Trigonal Hg2SnS2Te from first principles

Hg2SnS2Te was modelled from Pb2SnS2Te (P3m1; itself made from PbS by substitution) by replacing Pb by Hg.

Method
Structure relaxed by r2SCAN in the program VASP. Relaxed separately: PBEsol (GPAW) and the machine-learned potential PET-MAD-S 1.6.

Computing times, on virtual CPUs of a shared Intel Xeon server
Method | k-points | One run
r2SCAN (VASP) | 10×10×4 | not given
r2SCAN (GPAW) | 10×10×4 | 3.4 min on 8 CPUs
PBEsol (GPAW) | 10×10×4 | 2.9 min on 2 CPUs
SCAN (VASP) | 10×10×4 | not given
TASK (VASP) | 10×10×4 | not given
HSE06 (VASP) | 10×10×4 | not given
PET-MAD-S 1.6 | n/a | under 1 s on 1 CPU
One run is the wall time to compute the 6-atom cell from scratch, at fixed geometry with those k-points, plus any analysis of its bands, orbitals and charges, which differs between methods. HSE06 (VASP) takes its exact exchange from every second k-point along each axis.

A machine-learned potential finds that this structure, once disturbed, distorts and gains at least 96 meV per atom. The formation energy's elemental references include the S8 molecule. The density of states is a broadened average over interpolated bands, and can be 20% or more from the value at the Fermi level itself.

Structure
The crystal is trigonal (P3m1). Its primitive cell in POSCAR format:
Hg2SnS2Te
1.0
4.1119 0 0
-2.0559 3.561 0
0 0 9.9545
S Sn Te Hg
2 1 1 2
Direct
0.3333 0.6667 0.8438
0.6667 0.3333 0.1568
0.3333 0.6667 0.3104
0 0 0.5008
0 0 0.9925
0.6667 0.3333 0.6957

Stability
At 0 K, PET-MAD-S 1.6 finds it unstable, with imaginary vibration at the zone centre (down to 68i cm⁻¹).

Properties
Property | r2SCAN | PBEsol | PET-MAD-S 1.6
Formation energy (eV/atom) | −0.137 | −0.188 | −0.158
Volume per atom (Å³) | 24.29 | 23.40 | 24.48
Density of states at E_F (states/eV per atom) | 0.25 | 0.24 | n/a

It has no band gap in r2SCAN. It has none in HSE06 either. In GPAW, r2SCAN gives a formation energy of −0.178 eV/atom.